CaCdF4 (P4/nmm)

This crystal was derived from BaPbF4 (P4/nmm; itself made from BaSnF4 by substitution) by replacing Ba by Ca, then replacing Pb by Ge, then replacing Ge by Cd.

How was it computed?
We optimised the atoms and lattice with plane-wave PBE+D3(BJ) in Quantum ESPRESSO, keeping the symmetry. We then ran the hybrid HSE06@PBE (GPAW) on the result. For comparison we relaxed it with the machine-learned potential PET-MAD-S 1.6+D3(BJ).

Computing times, on virtual CPUs of a shared server
Method | k-points | One run
PBE+D3(BJ) (Quantum ESPRESSO) | 6×6×3 | 3.3 min on 4 CPUs
r2SCAN+D3(BJ) (VASP) | 6×6×3 | not given
HSE06@PBE (GPAW) | 4×4×2 | not given
PET-MAD-S 1.6+D3(BJ) | n/a | under 1 s on 1 CPU
One run is the wall time to compute the 12-atom cell from scratch, at fixed geometry with those k-points, plus any analysis of its bands, orbitals and charges, which differs between methods.

A machine-learned potential finds that this structure, once disturbed, distorts and gains at least 254 meV per atom.

Where are the atoms?
The crystal is tetragonal (P4/nmm). Its primitive cell in fractional coordinates:
a, b, c = 4.322, 4.322, 9.397 Å; α, β, γ = 90°, 90°, 90°
F 0 0 0.8531
F 0.5 0.5 0.8531
F 0.5 0.5 0.1469
F 0 0 0.1469
F 0 0 0.5
F 0.5 0.5 0.5
F 0 0.5 0.3514
F 0.5 0 0.6486
Ca 0 0.5 0.5947
Ca 0.5 0 0.4053
Cd 0 0.5 0.1184
Cd 0.5 0 0.8816

What is known of its stability?
At 0 K, PET-MAD-S 1.6+D3(BJ) finds it unstable, with imaginary vibration at the zone centre (down to 126i cm⁻¹).

What does the calculation predict?
Property | Method and value
Band gap (eV) | PBE+D3(BJ) gives 2.50, HSE06@PBE gives 4.14
Formation energy (eV/atom) | PBE+D3(BJ) gives −2.871, PET-MAD-S 1.6+D3(BJ) gives −3.126
Volume per atom (Å³) | PBE+D3(BJ) gives 14.63, PET-MAD-S 1.6+D3(BJ) gives 13.61

In PBE+D3(BJ) the gap is indirect; the valence edge is mainly F p and Cd d; the conduction edge is mainly Cd s and F p.